Relaxed structures: Ba3Au3Ag2

In Ba3Au3Ag2, one Ag atom in 8 was replaced by Pd or In. All runs used one cell of 32 atoms, in which the atoms and the lattice relaxed.

Ba3Au3Ag2 (P21/m), relaxed in r2SCAN:
{"group": "P2_1/m", "cell": {"a": 4.801, "b": 16.883, "c": 6.418, "beta": 111.96}, "sites": [["Ag", "4f", 0.3185, 0.6118, 0.6374], ["Au", "2e", 0.1814, 0.75, 0.3623], ["Au", "4f", 0.0963, 0.0496, 0.1925], ["Ba", "2e", 0.1076, 0.25, 0.215], ["Ba", "4f", 0.3845, 0.0936, 0.769]]}

Ba3Au3Ag2 (P21/m), relaxed in PBEsol (doubtful: this method may have relaxed the cell to another structure than the given one):
{"group": "P2_1/m", "cell": {"a": 4.784, "b": 16.074, "c": 6.262, "beta": 112.44}, "sites": [["Ag", "4f", 0.2925, 0.5981, 0.5856], ["Au", "2e", 0.1665, 0.75, 0.3336], ["Au", "4f", 0.1109, 0.0403, 0.2211], ["Ba", "2e", 0.1279, 0.25, 0.2547], ["Ba", "4f", 0.4067, 0.1017, 0.8133]]}

Pd substituting for Ag in Ba3Au3Ag2 (P21/m), 1 in 8, relaxed in r2SCAN:
32
Lattice="2.3889 5.9394 0.0136 -7.1661 5.9392 0.0136 4.7774 0.0381 16.9359" pbc="T T T"
Au 0.001 1.143 0.827
Au -2.39 7.074 0.848
Ba -4.777 4.563 1.577
Ba 0 4.567 1.587
Ag -4.78 8.093 1.906
Ag 0.001 8.088 1.911
Ba 0.004 1.261 4.233
Au -2.382 3.776 4.228
Au 2.383 3.77 4.238
Ba -2.394 7.201 4.235
Ag 2.381 2.107 6.546
Ag 0.003 8.079 6.554
Ba 0.015 4.564 6.926
Ba -2.405 10.46 7.003
Au -2.384 7.029 7.584
Au 2.38 7.098 7.659
Au -2.425 4.82 9.35
Au 2.43 4.85 9.363
Ba 2.464 1.432 10.064
Ba -0.084 7.404 10.058
Ag 0.005 3.852 10.377
Pd -2.387 9.823 10.52
Ba 2.451 4.726 12.675
Au -2.4 8.129 12.736
Au 2.4 8.16 12.705
Ba -0.059 10.651 12.703
Ag 0.002 3.838 15.011
Ag 4.779 3.807 15.072
Ba 0.006 7.344 15.345
Ba 4.773 7.355 15.365
Au 2.385 4.836 16.092
Au 0.006 10.77 16.113

Pd substituting for Ag in Ba3Au3Ag2 (P21/m), 1 in 8, relaxed in PBEsol (doubtful: this method may have relaxed the cell to another structure than the given one):
32
Lattice="2.3814 5.7678 0.0115 -7.1468 5.7688 0.0118 4.7636 0.0325 16.1313" pbc="T T T"
Au 0 1.264 0.65
Au -2.385 7.039 0.656
Ag -2.381 2.381 1.59
Ba -4.764 4.682 1.636
Ba -0.002 4.687 1.641
Ag -4.769 8.152 1.599
Ba 0.005 1.454 4.039
Au -2.383 3.832 4.028
Au 2.378 3.834 4.034
Ba -2.392 7.217 4.032
Ag 2.368 2.358 6.456
Ba 0.01 4.692 6.457
Ag 0.008 8.147 6.462
Ba -2.396 10.413 6.518
Au -2.383 7.008 7.354
Au 2.375 7.055 7.458
Au -2.411 4.486 8.743
Au 2.417 4.521 8.757
Ag 0.008 3.409 9.647
Ba 2.474 1.137 9.698
Ba -0.101 6.937 9.696
Pd -2.382 9.283 9.861
Ba 2.428 4.366 12.061
Au -2.387 7.717 12.149
Au 2.388 7.755 12.096
Ba -0.043 10.109 12.099
Ba 0.004 6.875 14.488
Ba 4.759 6.886 14.5
Ag 2.382 9.187 14.534
Ag 4.765 3.406 14.571
Au 2.379 4.527 15.472
Au 0.004 10.291 15.493

In substituting for Ag in Ba3Au3Ag2 (P21/m), 1 in 8, relaxed in r2SCAN:
32
Lattice="2.407 5.9686 -0.0297 -7.2352 5.9745 -0.0267 4.8159 -0.0833 16.7607" pbc="T T T"
Au -0.003 1.154 0.838
Au -2.418 7.101 0.836
Ba -4.834 4.58 1.549
Ba 0.005 4.584 1.552
Ag -4.825 8.105 1.888
Ag -0.009 8.119 1.86
Ba 0.001 1.315 4.224
Au -2.414 3.82 4.192
Au 2.415 3.825 4.2
Ba -2.418 7.287 4.23
Ag -0.023 8.164 6.56
Ba -2.369 10.681 6.598
Ag 2.425 2.302 6.658
Ba -0.053 4.621 6.734
Au 2.4 7.062 7.5
Au -2.404 7.301 7.79
Au 2.437 4.609 9.08
Au -2.46 4.767 9.141
In -2.397 9.422 9.91
Ba 2.248 1.191 9.994
Ba 0.161 7.157 9.958
Ag -0.024 3.744 10.17
Au -2.403 8.122 12.443
Ba 2.393 4.565 12.539
Au 2.388 8.057 12.53
Ba -0.005 10.625 12.486
Ag 4.815 3.703 14.837
Ag -0.012 3.763 14.862
Ba 0.003 7.288 15.17
Ba 4.794 7.268 15.171
Au 2.416 4.726 15.91
Au -0.027 10.728 15.861

In substituting for Ag in Ba3Au3Ag2 (P21/m), 1 in 8, relaxed in PBEsol:
32
Lattice="2.3946 5.8247 0.0003 -7.1962 5.8297 0.0038 4.7894 0.0002 16.0497" pbc="T T T"
Au -0.005 1.286 0.65
Au -2.4 7.106 0.662
Ag -2.399 2.415 1.572
Ba -4.804 4.734 1.636
Ba 0.006 4.734 1.631
Ag -4.799 8.226 1.592
Ba -0.005 1.494 4.014
Au -2.399 3.879 4.014
Au 2.399 3.882 4.009
Ba -2.394 7.316 4.033
Ba -2.399 10.608 6.316
Ba -0.006 4.73 6.368
Ag 2.417 2.428 6.471
Ag -0.025 8.246 6.48
Au 2.385 7.096 7.331
Au -2.397 7.113 7.466
Au -2.437 4.546 8.669
Au 2.42 4.504 8.67
In -2.389 9.159 9.518
Ag -0.023 3.449 9.581
Ba 2.275 1.074 9.661
Ba 0.102 6.848 9.654
Au -2.391 7.839 12.008
Ba 2.353 4.344 12.079
Au 2.37 7.798 12.053
Ba 0.026 10.219 12.052
Ba -0.007 6.932 14.445
Ba 4.779 6.91 14.429
Ag 4.787 3.404 14.463
Ag 2.386 9.247 14.508
Au 2.4 4.532 15.422
Au -0.021 10.377 15.406
